InGeAlTe3 (P3m1)

This crystal was modelled from InGeGaTe3 (P3m1; itself made from InTe by substitution) by replacing Ga by Al.

Our DFT code relaxed the cell in r2SCAN, with our DFT code's soft PAW datasets, plane waves to 500 eV, Gaussian smearing of 0.1 eV. A copy was also relaxed with PBEsol (our DFT code).

Computing times, on virtual CPUs of a shared AMD EPYC server
Method | k-points | One run
r2SCAN (our DFT code) | 11×11×4 | 75 s on 1 CPU
PBEsol (our DFT code) | 11×11×4 | 44 s on 1 CPU
LAK (VASP) | 11×11×4 | not given
HSE06 (our DFT code) | 6×6×2 | 37 s on 2 CPUs
One run is the wall time to compute the 6-atom cell from scratch, at fixed geometry with those k-points, plus any analysis of its bands, orbitals and charges, which differs between methods.

The plasma energy is the unscreened one, from the bands' slopes on the Fermi surface, which was sampled on a fine grid of its own, and not on the k-mesh. It is not the plasmon's energy, which is shifted by transitions between bands. Among metals that have been measured, Drude fits to optical data mostly come within 10% of such values for simple and noble metals. They are up to about 40% lower for transition metals and their compounds, and lower still for strongly correlated ones. The mean over directions is a root mean square. The resistivity is only the part that phonons cause in a perfect, ordered crystal, by the Boltzmann equation with harmonic phonons and no thermal expansion. In tests, half of 74 compounds measured 1.1 to 2 times r2SCAN's value, or 1.2 to 2.1 times PBEsol's, in part from their defects. A quarter measured more, carbides often several times as much, and a few about a third less than was computed. The mean over directions is the inverse of the mean conductivity, and is near a polycrystal's value.

Method | Formation energy (eV/atom) | Volume per atom (Å³) | Resistivity from phonons at 300 K (mean over directions), in μΩ cm | Drude plasma energy (mean over directions), in eV
r2SCAN | −0.233 | 28.17 | 103.9 | 2.21
PBEsol | −0.218 | 26.81 | 67.2 | 2.94

It has no band gap in r2SCAN. In GPAW, PBEsol gives a Drude plasma energy (mean over directions) of 3.09 eV (while in our DFT code it gives 2.94 eV). LAK in the program VASP disagrees on the volume per atom, giving 33.22 Å³.

At 0 K, r2SCAN finds no imaginary vibration in a supercell of 192 atoms.

The crystal is trigonal (P3m1). Its primitive cell in POSCAR format:
InGeAlTe3
1.0
4.1764 0 0
-2.0882 3.6169 0
0 0 11.1885
Al Ge In Te
1 1 1 3
Direct
0.6667 0.3333 0.6558
0.3333 0.6667 0.3332
0 0 0.9942
0.3333 0.6667 0.7968
0 0 0.5221
0.6667 0.3333 0.198